Relaxed structures from a DFT study of Ag on C's site in SiC (F-43m)

They can include metastable forms and reference structures, such as a clean host or a free molecule. Learned potentials proposed many of the starting structures, and made any amorphous part.

A periodic cell (AgC71Si72, charge +1), relaxed in r2SCAN:
144
Lattice="-8.7134 -6.535 6.535 -8.7134 -6.535 -6.535 8.7134 -6.535 6.535" pbc="T T T"
Si -6.418 -6.694 -4.192
C -5.446 -9.807 -3.26
C -7.641 -7.657 -3.233
C -5.432 -5.447 -3.242
Si -13.042 -10.855 -2.209
Si -10.873 -8.711 -2.181
Si -6.531 -8.748 -2.144
Si -4.332 -6.551 -2.149
Si -8.716 -6.536 -2.149
C -5.444 -11.979 -1.089
C -11.932 -9.798 -1.095
C -7.631 -9.815 -1.077
C -3.263 -9.805 -1.088
C -9.8 -7.62 -1.084
C -5.445 -7.633 -1.084
C -3.263 -5.445 -1.081
Si -8.715 -13.068 0.006
Si -10.876 -10.888 -0.003
Si -6.535 -10.898 0.006
Si -2.194 -10.895 0.004
Si -8.719 -8.718 0.006
Si -4.355 -8.719 0.006
Si -0.004 -8.697 0
Si -6.535 -6.543 0.008
Si -2.173 -6.534 0.003
Si -4.362 -4.363 0.004
Si -2.203 -2.208 -0.011
C -9.804 -14.159 1.092
C -5.443 -14.15 1.083
C -11.981 -11.98 1.087
C -7.625 -11.978 1.086
C -3.269 -11.982 1.09
C -9.802 -9.805 1.097
C -5.444 -9.805 1.088
C -1.109 -9.791 1.095
C -7.626 -7.629 1.09
C -3.271 -7.62 1.087
C 1.092 -7.625 1.087
C -5.449 -5.453 1.087
C -1.081 -5.448 1.085
C -3.268 -3.277 1.085
C 1.09 -3.273 1.09
C -1.116 -1.116 1.106
Si -8.71 -15.243 2.178
Si -10.888 -13.071 2.18
Si -6.534 -13.06 2.17
Si -2.203 -13.074 2.184
Si -13.052 -10.894 2.184
Si -8.714 -10.898 2.177
Si -4.361 -10.889 2.179
Si -10.894 -8.715 2.172
Si -6.533 -8.717 2.174
Si -2.204 -8.688 2.195
Si 2.178 -8.696 2.184
Si -8.711 -6.537 2.176
Si -4.358 -6.531 2.18
Si 0.002 -6.533 2.179
Si -2.17 -4.362 2.17
Si 2.178 -4.364 2.186
Si -0.001 -2.205 2.18
Si -0.162 -10.773 2.348
C -11.977 -14.163 3.273
C -3.27 -14.162 3.27
C -7.621 -14.141 3.252
C -9.805 -11.982 3.267
C -5.443 -11.974 3.259
C -1.122 -11.997 3.302
C -11.979 -9.805 3.272
C -7.62 -9.811 3.261
C -3.272 -9.8 3.274
C 1.09 -9.79 3.295
C -9.803 -7.628 3.264
C -5.447 -7.63 3.261
C -1.088 -7.622 3.271
C 3.266 -7.621 3.272
C -3.251 -5.447 3.253
C 1.087 -5.447 3.272
C -1.086 -3.272 3.262
Si -6.499 -15.22 4.325
Si -8.724 -8.741 4.33
Si -6.533 -6.544 4.336
Si -10.882 -15.253 4.361
Si -8.71 -13.068 4.352
Si -4.356 -13.05 4.352
Si -10.89 -10.898 4.354
Si -6.533 -10.897 4.355
Si -2.207 -10.882 4.391
Si 2.177 -10.895 4.381
Si -4.363 -8.708 4.362
Si -0.011 -8.686 4.388
Si 4.351 -8.718 4.354
Si -2.179 -6.53 4.358
Si 2.179 -6.531 4.361
Si -0.006 -4.362 4.361
Si 4.359 -4.361 4.361
C -7.68 -16.299 5.402
C -9.803 -14.156 5.447
C -5.441 -14.111 5.439
C -7.627 -11.978 5.443
C -9.803 -9.807 5.443
C -5.448 -9.803 5.447
C 3.267 -9.804 5.449
C -7.624 -7.647 5.433
C -3.264 -7.629 5.448
C 5.441 -7.629 5.444
C -5.403 -5.503 5.399
C -1.088 -5.452 5.448
C -3.272 -11.977 5.458
C 1.09 -11.983 5.454
C -1.092 -9.8 5.452
C 1.094 -7.617 5.455
Si -6.014 -16.909 6.01
Si -8.87 -6.695 6.415
Si -4.33 -15.222 6.495
Si -6.532 -13.054 6.53
Si -2.171 -13.062 6.54
Si -8.713 -10.899 6.53
Si -4.365 -10.895 6.542
Si -0.001 -10.888 6.542
Si -6.537 -8.733 6.538
Si -2.177 -8.71 6.541
Si 2.18 -8.71 6.541
Si -4.34 -6.542 6.535
Si 4.352 -6.534 6.532
Ag -7.349 -18.232 7.361
C -3.255 -14.145 7.622
C -5.45 -11.978 7.634
C -1.082 -11.978 7.627
C -3.266 -9.809 7.623
C 1.086 -9.798 7.621
C -5.434 -7.645 7.629
C -5.411 -16.304 7.681
Si -4.359 -13.072 8.708
Si -2.174 -10.894 8.711
Si 2.181 -10.887 8.697
Si -4.334 -8.74 8.731
Si 4.357 -8.709 8.695
C -3.272 -11.979 9.798
C 1.092 -11.98 9.802
C -1.092 -9.803 9.797
C 3.273 -9.798 9.75
Si -2.203 -13.086 10.867
Si -0.005 -10.891 10.871
C -1.108 -11.983 11.968

A periodic cell (AgC71Si72, charge +3), relaxed in r2SCAN:
144
Lattice="-8.7134 -6.535 6.535 -8.7134 -6.535 -6.535 8.7134 -6.535 6.535" pbc="T T T"
Si -6.288 -6.784 -4.107
C -7.634 -7.656 -3.235
C -5.415 -5.437 -3.236
Si -10.882 -8.71 -2.183
Si -6.524 -8.761 -2.13
Si -4.311 -6.552 -2.132
Si -8.713 -6.534 -2.148
C -11.973 -9.798 -1.093
C -7.63 -9.82 -1.074
C -3.267 -9.803 -1.09
C -9.801 -7.625 -1.088
C -5.444 -7.628 -1.083
C -3.257 -5.44 -1.074
Si -8.713 -13.065 0.008
Si -10.883 -10.89 -0.003
Si -6.534 -10.903 0.008
Si -2.208 -10.892 0.002
Si -8.716 -8.72 0.006
Si -4.358 -8.72 0.007
Si 0.001 -8.683 0
Si -6.538 -6.537 0.006
Si -2.17 -6.532 0.008
Si -4.365 -4.362 0.007
Si -2.22 -2.226 -0.017
C -9.806 -14.158 1.09
C -5.442 -14.158 1.09
C -11.98 -11.98 1.087
C -7.625 -11.982 1.09
C -3.269 -11.979 1.091
Ag 1.094 -11.988 1.089
C -9.806 -9.805 1.091
C -5.445 -9.805 1.089
C -1.12 -9.771 1.08
C -7.625 -7.628 1.087
C -3.279 -7.612 1.085
C 1.092 -7.623 1.087
C -1.08 -5.45 1.092
C -5.454 -5.447 1.09
C -3.275 -3.283 1.098
C 1.087 -3.27 1.089
C -1.12 -1.12 1.098
Si -10.886 -13.072 2.179
Si -6.533 -13.062 2.17
Si -2.207 -13.069 2.177
Si -13.04 -10.893 2.177
Si -8.716 -10.901 2.171
Si -4.366 -10.89 2.181
Si -10.893 -8.718 2.172
Si -6.535 -8.718 2.172
Si -2.223 -8.67 2.197
Si 2.177 -8.685 2.177
Si -8.712 -6.541 2.17
Si -4.367 -6.531 2.177
Si 0.005 -6.533 2.184
Si -2.168 -4.364 2.175
Si 2.175 -4.363 2.182
Si -0.001 -2.209 2.179
Si -0.241 -10.651 2.419
C -11.975 -14.165 3.272
C -3.265 -14.161 3.268
C -7.63 -14.144 3.253
C -9.808 -11.981 3.266
C -5.445 -11.981 3.267
C -1.12 -11.99 3.298
C -11.983 -9.802 3.268
C -7.621 -9.816 3.254
C -3.275 -9.799 3.273
C 1.099 -9.774 3.297
C -9.805 -7.629 3.26
C -5.449 -7.626 3.267
C -1.09 -7.622 3.273
C 3.267 -7.624 3.267
C -3.257 -5.454 3.256
C 1.092 -5.449 3.271
C -1.086 -3.271 3.27
C 3.269 -3.273 3.273
Si -6.522 -15.202 4.311
Si -4.357 -13.065 4.35
Si -8.728 -8.759 4.312
Si -6.538 -6.535 4.328
Si -4.311 -4.34 4.315
Si -10.884 -15.253 4.361
Si -8.716 -13.064 4.352
Si -10.892 -10.896 4.353
Si -6.536 -10.897 4.353
Si -2.221 -10.874 4.401
Si 2.177 -10.891 4.387
Si -4.366 -8.71 4.362
Si -0.013 -8.673 4.403
Si 4.348 -8.718 4.354
Si -2.177 -6.532 4.362
Si 2.181 -6.532 4.363
Si 0 -4.367 4.361
Si 4.356 -4.364 4.362
C -7.634 -16.306 5.413
C -9.803 -14.156 5.445
C -5.443 -14.153 5.442
C -7.626 -11.981 5.442
C 1.088 -11.979 5.447
C -9.803 -9.81 5.443
C -5.449 -9.805 5.446
C 3.268 -9.804 5.448
C -7.616 -7.655 5.416
C -3.269 -7.626 5.446
C 5.443 -7.63 5.441
C -5.417 -5.455 5.416
C -1.091 -5.449 5.449
C 3.272 -5.448 5.449
C -3.278 -11.987 5.457
C -1.092 -9.801 5.454
C 1.095 -7.614 5.46
Si -6.293 -17.181 6.29
Si -8.96 -6.778 6.289
Si -4.314 -15.205 6.516
Si -6.536 -13.062 6.53
Si -2.17 -13.065 6.537
Si -8.712 -10.901 6.533
Si -4.365 -10.896 6.538
Si 0.003 -10.887 6.544
Si -6.538 -8.744 6.536
Si -2.178 -8.709 6.54
Si 2.181 -8.711 6.543
Si -4.328 -6.534 6.535
Si 4.353 -6.539 6.535
C -5.415 -16.308 7.633
C -3.259 -14.146 7.628
C -5.453 -11.979 7.624
C -1.082 -11.982 7.623
C -3.257 -9.816 7.618
C 1.091 -9.8 7.627
C -5.415 -7.655 7.615
Si -4.366 -13.066 8.707
Si -2.17 -10.898 8.709
Si 2.176 -10.889 8.71
Si -4.313 -8.76 8.731
Si -0.001 -8.709 8.707
Si 4.357 -8.711 8.708
C -3.279 -11.976 9.788
C 1.087 -11.983 9.801
C -1.089 -9.802 9.8
C 3.271 -9.8 9.799
Si -2.222 -13.088 10.845
Si 0 -10.892 10.861
C -1.122 -11.971 11.949

A periodic cell (AgC71Si72, charge +2, atomic moments summing to 0.4 μB), relaxed in r2SCAN:
144
Lattice="-8.7134 -6.535 6.535 -8.7134 -6.535 -6.535 8.7134 -6.535 6.535" pbc="T T T"
Si -6.394 -6.715 -4.174
C -5.443 -9.808 -3.259
C -7.638 -7.66 -3.231
C -5.428 -5.444 -3.243
Si -4.353 -10.897 -2.172
Si -10.875 -8.709 -2.182
Si -6.527 -8.751 -2.14
Si -4.327 -6.552 -2.145
Si -8.713 -6.538 -2.148
C -5.442 -11.981 -1.087
C -11.953 -9.798 -1.093
C -7.628 -9.816 -1.075
C -3.262 -9.805 -1.087
C -9.799 -7.624 -1.083
C -5.443 -7.632 -1.082
C -3.259 -5.445 -1.08
Si -8.713 -13.066 0.007
Si -10.877 -10.891 0
Si -6.532 -10.898 0.007
Si -2.196 -10.895 0.004
Si -8.713 -8.719 0.008
Si -4.353 -8.72 0.006
Si 0.001 -8.691 0.004
Si -6.534 -6.543 0.008
Si -2.17 -6.535 0.004
Si -4.361 -4.364 0.003
Si -2.207 -2.214 -0.011
C -9.803 -14.159 1.091
C -5.441 -14.154 1.086
C -11.976 -11.981 1.09
C -7.623 -11.979 1.087
C -3.267 -11.983 1.091
C -9.801 -9.805 1.094
C -5.442 -9.806 1.09
C -1.106 -9.789 1.089
C -7.623 -7.629 1.091
C -3.27 -7.62 1.087
C 1.094 -7.623 1.089
C -5.447 -5.451 1.089
C -1.079 -5.448 1.086
C -3.272 -3.28 1.09
C 1.092 -3.274 1.092
C -1.119 -1.123 1.106
Si -10.884 -13.074 2.183
Si -6.531 -13.057 2.167
Si -2.202 -13.073 2.183
Si -13.044 -10.896 2.183
Si -8.712 -10.898 2.176
Si -4.359 -10.889 2.181
Si -10.887 -8.717 2.177
Si -6.531 -8.719 2.175
Si -2.204 -8.686 2.196
Si 2.178 -8.69 2.183
Si -8.709 -6.539 2.175
Si -4.358 -6.535 2.176
Si 0.004 -6.531 2.182
Si -2.164 -4.362 2.168
Si 2.18 -4.364 2.186
Si 0.001 -2.206 2.182
Si -0.177 -10.753 2.364
C -7.627 -14.137 3.246
C -3.244 -5.454 3.248
C -11.974 -14.164 3.274
C -3.267 -14.162 3.271
C -9.803 -11.982 3.268
C -5.441 -11.978 3.263
C -1.121 -11.997 3.305
C -11.978 -9.805 3.271
C -7.617 -9.812 3.261
C -3.27 -9.8 3.274
C 1.095 -9.788 3.292
C -9.799 -7.628 3.266
C -5.445 -7.628 3.265
C -1.086 -7.622 3.272
C 3.269 -7.623 3.272
C 1.091 -5.448 3.273
C -1.086 -3.273 3.267
Si -6.515 -15.196 4.304
Si -8.72 -8.745 4.328
Si -6.535 -6.54 4.333
Si -4.303 -4.337 4.305
Si -10.882 -15.253 4.362
Si -8.711 -13.065 4.354
Si -4.352 -13.056 4.352
Si -10.889 -10.898 4.355
Si -6.531 -10.896 4.355
Si -2.209 -10.881 4.395
Si 2.178 -10.895 4.383
Si -4.361 -8.71 4.363
Si -0.008 -8.684 4.39
Si 4.353 -8.718 4.355
Si -2.174 -6.533 4.361
Si 2.181 -6.531 4.362
Si 0 -4.363 4.362
C -7.655 -16.296 5.403
C -9.799 -14.158 5.447
C -5.439 -14.135 5.441
C -7.622 -11.98 5.443
C -9.801 -9.808 5.444
C -5.445 -9.804 5.448
C 3.269 -9.804 5.449
C -7.618 -7.647 5.432
C -3.264 -7.627 5.448
C 5.444 -7.63 5.444
C -5.399 -5.482 5.401
C -1.087 -5.449 5.448
C -3.273 -11.982 5.461
C 1.091 -11.983 5.453
C -1.089 -9.8 5.452
C 1.095 -7.616 5.456
Si -6.06 -16.957 6.062
Si -8.888 -6.715 6.397
Si -4.303 -15.197 6.515
Si -6.532 -13.058 6.534
Si -2.165 -13.059 6.541
Si -8.709 -10.899 6.531
Si -4.362 -10.894 6.543
Si 0.003 -10.888 6.543
Si -6.534 -8.738 6.539
Si -2.176 -8.711 6.542
Si 2.182 -8.711 6.54
Si -4.331 -6.539 6.54
Si 4.354 -6.536 6.533
Ag -7.394 -18.285 7.402
C -3.246 -14.139 7.632
C -5.448 -11.98 7.631
C -1.079 -11.978 7.628
C -3.261 -9.811 7.624
C 1.09 -9.798 7.623
C -5.428 -7.647 7.624
C -5.402 -16.297 7.661
Si -4.358 -13.067 8.713
Si -2.171 -10.895 8.713
Si 2.18 -10.889 8.701
Si -4.327 -8.744 8.732
Si 0.001 -8.71 8.71
Si 4.361 -8.708 8.7
C -3.27 -11.978 9.799
C 1.094 -11.98 9.801
C -1.087 -9.804 9.801
C 3.274 -9.799 9.777
Si -2.204 -13.086 10.864
Si 0.001 -10.895 10.868
C -1.106 -11.979 11.967

A periodic cell (AgC35Si36, charge +3), relaxed in HSE06:
72
Lattice="0 -4.3567 8.7134 8.7134 0 4.3567 -4.3567 8.7134 0" pbc="T T T"
Ag 1.1 1.077 1.089
C -1.121 3.304 1.08
Si -2.224 4.397 2.193
Si 0.037 6.489 2.185
Si 2.44 -0.259 2.441
Si -0.248 2.431 2.422
C 1.078 -1.118 3.303
C -1.115 1.089 3.301
C 3.303 1.1 3.297
C 1.101 3.298 3.293
C -1.091 5.444 3.278
C 3.264 5.437 3.262
C 1.091 7.615 3.265
Si 2.15 6.489 4.344
Si 0 0.009 4.383
Si 4.405 -0.005 4.393
Si 2.182 2.188 4.376
Si 6.513 2.184 4.358
Si -0.012 4.381 4.398
Si 4.352 4.352 4.354
Si -2.171 6.499 4.405
C 3.278 -1.087 5.447
C 1.083 1.11 5.436
C 3.271 3.271 5.445
C 1.104 5.439 5.45
C 5.428 5.457 5.441
C 5.459 1.101 5.46
C -1.095 3.271 5.456
C -3.278 5.433 5.46
C 3.236 7.6 5.455
Si -0.005 -2.176 6.512
Si 2.192 0.049 6.495
Si 6.524 0.012 6.538
Si -0.004 2.186 6.542
Si 4.358 2.193 6.536
Si -2.188 4.356 6.526
Si 2.188 4.351 6.542
Si 4.35 6.519 6.537
Si 0.048 6.551 6.508
C 1.078 -1.055 7.588
C 5.455 -1.083 7.621
C -1.092 1.091 7.624
C 3.274 1.095 7.617
C -3.265 3.236 7.598
C 1.088 3.267 7.621
C 5.44 3.276 7.631
C -1.063 5.44 7.594
C 3.266 5.449 7.625
Si 2.427 -1.921 8.457
Si 6.543 -2.172 8.708
Si -0.001 0.025 8.71
Si 4.393 0.036 8.694
Si -2.185 2.155 8.715
Si 2.178 2.179 8.701
Si 0.021 4.356 8.706
Si 4.343 4.358 8.714
Si 6.498 2.202 8.755
C 5.437 -3.261 9.784
C 3.3 -1.063 9.809
C 7.622 -1.085 9.802
C 1.102 1.076 9.793
C 5.448 1.086 9.815
C -1.059 3.235 9.791
C 3.26 3.261 9.798
Si 2.14 4.345 10.845
Si 4.384 -2.178 10.886
Si 2.181 0.011 10.884
Si 6.539 -0.003 10.899
Si 4.336 2.139 10.854
C 7.587 -3.256 11.948
C 5.445 -1.087 11.981
Si 4.098 4.108 12.815

A periodic cell (AgC35Si36, charge +2, net moment 1 μB), relaxed in HSE06:
72
Lattice="0 -4.3567 8.7134 8.7134 0 4.3567 -4.3567 8.7134 0" pbc="T T T"
C -1.119 3.279 1.093
Si -2.215 4.374 2.197
Si 2.172 4.361 2.181
Si 0.014 6.502 2.193
Si 2.312 -0.188 2.371
Si -0.198 2.315 2.372
C 1.059 -1.127 3.309
C -1.136 1.073 3.317
C 3.276 1.09 3.289
C 1.088 3.278 3.285
C -1.099 5.437 3.279
C 3.261 5.432 3.269
C 1.087 7.61 3.27
Si 4.166 8.528 4.226
Si 2.157 6.496 4.347
Si -0.016 -0.005 4.388
Si 4.38 -0.011 4.375
Si 2.173 2.185 4.37
Si 6.511 2.174 4.367
Si 4.347 4.345 4.36
Si -0.018 4.363 4.385
Si -2.183 6.502 4.393
C 3.267 -1.093 5.435
C 1.071 1.109 5.433
C 3.264 3.262 5.447
C 1.106 5.428 5.437
C 5.444 1.086 5.46
C -1.1 3.265 5.457
C -3.28 5.429 5.465
C 5.426 5.444 5.451
C 3.228 7.586 5.467
Si -0.011 -2.187 6.528
Si 6.52 -0.002 6.545
Si 2.187 0.051 6.49
Si -0.013 2.181 6.548
Si 4.354 2.188 6.54
Si -2.192 4.345 6.535
Si 2.179 4.342 6.545
Si 0.05 6.541 6.496
Si 4.338 6.508 6.549
C 1.054 -1.054 7.588
C 5.459 -1.095 7.63
C -1.098 1.085 7.635
C 3.268 1.102 7.624
C -3.277 3.243 7.625
C 1.082 3.259 7.63
C 5.438 3.266 7.637
C -1.049 5.41 7.582
C 3.257 5.433 7.635
Si 2.646 -1.716 8.245
Si 6.537 -2.184 8.718
Si -0.008 0.013 8.723
Si 4.4 0.041 8.704
Si -2.191 2.155 8.724
Si 2.174 2.179 8.712
Si 0.01 4.345 8.717
Si 4.341 4.346 8.722
Si 6.505 2.192 8.753
Ag 1.306 -3.032 9.582
C 5.435 -3.272 9.799
C 3.306 -1.059 9.837
C 7.612 -1.098 9.816
C 1.091 1.077 9.803
C 5.448 1.095 9.83
C -1.085 3.241 9.807
C 3.257 3.256 9.81
Si 4.373 -2.186 10.897
Si 6.531 -0.009 10.91
Si 4.336 2.151 10.879
Si 2.15 4.339 10.872
C 7.595 -3.27 11.976
C 5.44 -1.097 11.991

A periodic cell (AgC35Si36, charge +1), relaxed in HSE06:
72
Lattice="0 -4.3567 8.7134 8.7134 0 4.3567 -4.3567 8.7134 0" pbc="T T T"
C -1.127 3.279 1.097
Si -2.214 4.37 2.199
Si 2.174 4.354 2.187
Si 0.011 6.504 2.194
Si 2.295 -0.169 2.352
Si -0.199 2.304 2.375
C 1.055 -1.121 3.301
C -1.142 1.071 3.325
C 3.273 1.089 3.287
C 1.085 3.276 3.291
C -1.1 5.434 3.278
C 3.261 5.435 3.271
C 1.089 7.609 3.268
Si 4.187 8.55 4.246
Si 2.159 6.5 4.349
Si -0.017 -0.007 4.391
Si 4.373 -0.017 4.369
Si 2.171 2.181 4.372
Si 6.512 2.172 4.37
Si 4.345 4.345 4.357
Si -0.019 4.362 4.389
Si -2.182 6.507 4.385
C 3.265 -1.094 5.416
C 1.076 1.101 5.439
C 3.264 3.263 5.444
C 1.105 5.436 5.438
C 5.441 1.083 5.461
C -1.101 3.259 5.455
C -3.279 5.429 5.465
C 5.425 5.445 5.452
C 3.234 7.591 5.463
Si -0.013 -2.186 6.535
Si 2.201 0.027 6.512
Si 6.524 -0.007 6.55
Si -0.01 2.179 6.548
Si 4.351 2.192 6.542
Si -2.186 4.339 6.539
Si 2.175 4.342 6.543
Si 0.032 6.55 6.514
Si 4.335 6.511 6.549
C 1.036 -1.064 7.596
C 5.48 -1.098 7.63
C -1.101 1.087 7.636
C 3.269 1.117 7.625
C -3.283 3.245 7.625
C 1.083 3.255 7.63
C 5.44 3.265 7.638
C -1.037 5.386 7.572
C 3.258 5.429 7.635
Si 2.694 -1.684 8.2
Si 6.54 -2.183 8.715
Si -0.012 0.008 8.721
Si 4.38 0.017 8.689
Si -2.192 2.16 8.722
Si 2.177 2.181 8.71
Si 0.005 4.339 8.712
Si 4.342 4.343 8.723
Si 6.502 2.187 8.753
Ag 1.326 -2.965 9.558
C 5.433 -3.274 9.799
C 7.611 -1.101 9.819
C 1.091 1.074 9.804
C 5.439 1.091 9.828
C -1.087 3.24 9.811
C 3.257 3.257 9.812
C 3.304 -1.066 9.856
Si 4.367 -2.185 10.9
Si 6.527 -0.009 10.908
Si 4.336 2.151 10.881
Si 2.151 4.338 10.875
C 7.594 -3.273 11.979
C 5.443 -1.1 11.993

A periodic cell (AgC35Si36, net moment 1 μB), relaxed in HSE06:
72
Lattice="0 -4.3567 8.7134 8.7134 0 4.3567 -4.3567 8.7134 0" pbc="T T T"
C -1.121 3.281 1.09
Si 2.181 4.347 2.182
Si -2.203 4.367 2.191
Si 0.019 6.494 2.192
Si -0.152 2.259 2.308
Si 2.337 -0.152 2.391
C 1.071 -1.135 3.318
C -1.12 1.073 3.314
C 3.33 1.087 3.342
C 1.09 3.265 3.275
C -1.094 5.425 3.277
C 3.263 5.433 3.267
C 1.095 7.603 3.266
Si 4.15 8.591 4.224
Si -0.003 -0.007 4.381
Si 4.397 -0.019 4.387
Si 2.187 2.181 4.365
Si 6.518 2.175 4.358
Si -0.011 4.349 4.378
Si 4.349 4.351 4.356
Si -2.176 6.5 4.386
Si 2.163 6.498 4.35
C 3.273 -1.1 5.418
C 1.086 1.108 5.43
C -1.099 3.256 5.45
C 3.27 3.268 5.445
C 1.099 5.431 5.436
C 5.467 1.083 5.471
C -3.278 5.423 5.467
C 5.428 5.446 5.453
C 3.23 7.585 5.455
Si -0.02 -2.184 6.529
Si 4.377 -2.168 6.524
Si 2.204 0.026 6.503
Si -0.006 2.179 6.541
Si 4.36 2.189 6.538
Si -2.194 4.331 6.539
Si 2.178 4.347 6.541
Si 4.345 6.524 6.546
Si 6.542 -0.01 6.551
C 5.483 -1.1 7.625
C 1.033 -1.044 7.57
C -1.101 1.093 7.631
C 3.273 1.116 7.617
C -3.293 3.244 7.623
C 1.085 3.256 7.626
C 5.446 3.264 7.633
C -1.054 5.38 7.577
C 3.263 5.433 7.632
Si 2.659 -1.69 8.22
Si 6.538 -2.182 8.712
Si -0.01 0.008 8.713
Si 4.379 0.01 8.685
Si -2.192 2.17 8.727
Si 2.181 2.176 8.703
Si 6.516 2.181 8.74
Si -0.008 4.333 8.712
Si 4.346 4.343 8.719
Ag 1.371 -3.081 9.55
C 5.419 -3.276 9.784
C 7.612 -1.094 9.809
C 1.102 1.067 9.799
C 5.442 1.092 9.814
C -1.067 3.22 9.819
C 3.256 3.255 9.803
C 3.312 -1.063 9.853
Si 4.366 -2.189 10.904
Si 6.529 -0.003 10.901
Si 4.339 2.153 10.878
Si 2.138 4.339 10.856
C 7.548 -3.27 11.926
C 5.445 -1.091 11.989

A periodic cell (AgC35Si36, net moment 1 μB), relaxed in HSE06:
72
Lattice="0 -4.3567 8.7134 8.7134 0 4.3567 -4.3567 8.7134 0" pbc="T T T"
C -1.143 3.302 1.085
Si 2.177 4.346 2.184
Si -2.214 4.377 2.192
Si 0.027 6.486 2.196
Si -0.183 2.275 2.295
Si 2.356 -0.202 2.402
C 1.065 -1.148 3.329
C -1.13 1.079 3.317
C 3.325 1.082 3.339
C 1.082 3.262 3.268
C -1.096 5.425 3.279
C 3.258 5.437 3.269
C 1.097 7.605 3.27
Si 4.174 8.619 4.258
Si -0.008 -0.004 4.378
Si 4.393 -0.019 4.389
Si 2.18 2.18 4.358
Si 6.51 2.181 4.361
Si -0.014 4.349 4.378
Si 4.343 4.354 4.356
Si -2.177 6.496 4.393
Si 2.164 6.505 4.356
C 3.269 -1.098 5.421
C 1.079 1.115 5.424
C 3.264 3.268 5.442
C 1.098 5.434 5.438
C 5.461 1.086 5.474
C -1.104 3.258 5.451
C -3.28 5.423 5.474
C 5.419 5.453 5.453
C 3.234 7.6 5.462
Si -0.021 -2.177 6.528
Si 4.375 -2.164 6.529
Si 2.198 0.037 6.495
Si -0.011 2.181 6.541
Si 4.353 2.192 6.538
Si -2.195 4.332 6.544
Si 2.175 4.347 6.541
Si 6.535 -0.005 6.556
Si 4.338 6.525 6.551
C 5.477 -1.098 7.629
C 1.028 -1.024 7.553
C -1.108 1.095 7.627
C 3.267 1.12 7.618
C -3.295 3.259 7.639
C 1.083 3.258 7.627
C 5.439 3.269 7.633
C -1.056 5.383 7.58
C 3.257 5.432 7.635
Si 2.637 -1.687 8.206
Si 6.534 -2.181 8.714
Si -0.016 0.013 8.709
Si 4.364 0.004 8.684
Si -2.191 2.171 8.728
Si 2.178 2.179 8.707
Si 6.506 2.184 8.743
Si -0.008 4.331 8.716
Si 4.343 4.345 8.723
Ag 1.417 -3.055 9.61
C 5.421 -3.276 9.791
C 7.606 -1.092 9.808
C 1.105 1.062 9.799
C 5.428 1.095 9.82
C -1.049 3.198 9.819
C 3.253 3.261 9.809
C 3.296 -1.077 9.855
Si 4.361 -2.192 10.905
Si 6.521 -0.002 10.898
Si 4.335 2.162 10.887
Si 2.143 4.344 10.868
C 7.561 -3.262 11.944
C 5.437 -1.09 11.988

A periodic cell (AgC35Si36, charge -3), relaxed in HSE06:
72
Lattice="0 -4.3567 8.7134 8.7134 0 4.3567 -4.3567 8.7134 0" pbc="T T T"
C -1.139 3.318 1.076
Si -0.068 2.287 2.223
Si -2.198 4.375 2.186
Si 0.021 6.494 2.195
Si 2.373 -0.244 2.438
C -1.088 1.096 3.281
C 1.094 3.316 3.293
C -1.095 5.429 3.281
C 3.264 5.442 3.272
C 1.091 7.606 3.275
C 1.064 -1.19 3.377
C 3.338 1.089 3.367
Si 4.126 8.564 4.229
Si 2.184 2.199 4.342
Si 0 0.003 4.357
Si 4.388 -0.012 4.399
Si -2.166 2.184 4.357
Si 6.531 2.186 4.353
Si -0.016 4.361 4.382
Si 4.353 4.363 4.354
Si -2.176 6.487 4.409
Si 2.15 6.493 4.36
C 1.085 1.136 5.41
C 3.27 3.279 5.448
C 3.266 -1.095 5.452
C 5.479 1.092 5.473
C -1.104 3.274 5.454
C -3.284 5.41 5.491
C 1.065 5.442 5.458
C 5.425 5.463 5.457
C 3.187 7.547 5.465
Si -0.022 -2.174 6.54
Si 2.185 0.05 6.49
Si -0.017 2.193 6.537
Si 4.363 2.192 6.537
Si 2.171 4.359 6.546
Si 4.347 -2.175 6.558
Si 6.556 0.003 6.553
Si -2.2 4.336 6.57
Si 4.337 6.541 6.555
C 1.033 -0.966 7.509
C 5.456 -1.086 7.626
C -1.107 1.106 7.623
C 3.271 1.112 7.611
C -3.298 3.22 7.606
C 1.079 3.267 7.626
C 5.447 3.273 7.63
C -1.093 5.429 7.605
C 3.256 5.435 7.637
Si 2.421 -1.779 8.44
Si 6.522 -2.175 8.71
Si -0.016 0.018 8.7
Si 4.396 0.044 8.692
Si -2.192 2.192 8.72
Si 2.175 2.176 8.701
Si -0.04 4.344 8.713
Si 4.347 4.347 8.721
Ag 1.344 -3.318 9.642
C 5.402 -3.274 9.783
C 7.608 -1.087 9.8
C 3.366 -0.976 9.836
C 1.114 1.058 9.801
C 5.473 1.11 9.79
C -1.021 3.174 9.809
C 3.252 3.254 9.798
Si 4.334 -2.182 10.893
Si 2.196 -0.002 10.896
Si 6.53 0.008 10.896
Si 4.347 2.152 10.876
Si 2.134 4.342 10.858
C 7.529 -3.267 11.907
C 5.441 -1.086 11.981
